Relaxed structures: Ti2Fe4SnC

Hydrostatic pressure was applied to Ti2Fe4SnC. The atoms and the lattice relaxed at each pressure.

Ti2Fe4SnC (P4/mmm), at 2.5 GPa, relaxed in LDA:
{"group": "P4/mmm", "cell": {"a": 3.923, "c": 5.717}, "sites": [["C", "1b", 0, 0, 0.5], ["Fe", "4i", 0, 0.5, 0.2759], ["Sn", "1c", 0.5, 0.5, 0], ["Ti", "1a", 0, 0, 0], ["Ti", "1d", 0.5, 0.5, 0.5]]}

Ti2Fe4SnC (P4/mmm), at 5 GPa, relaxed in LDA:
{"group": "P4/mmm", "cell": {"a": 3.912, "c": 5.698}, "sites": [["C", "1b", 0, 0, 0.5], ["Fe", "4i", 0, 0.5, 0.2759], ["Sn", "1c", 0.5, 0.5, 0], ["Ti", "1a", 0, 0, 0], ["Ti", "1d", 0.5, 0.5, 0.5]]}

Ti2Fe4SnC (P4/mmm), at 10 GPa, relaxed in LDA:
{"group": "P4/mmm", "cell": {"a": 3.888, "c": 5.666}, "sites": [["C", "1b", 0, 0, 0.5], ["Fe", "4i", 0, 0.5, 0.2759], ["Sn", "1c", 0.5, 0.5, 0], ["Ti", "1a", 0, 0, 0], ["Ti", "1d", 0.5, 0.5, 0.5]]}
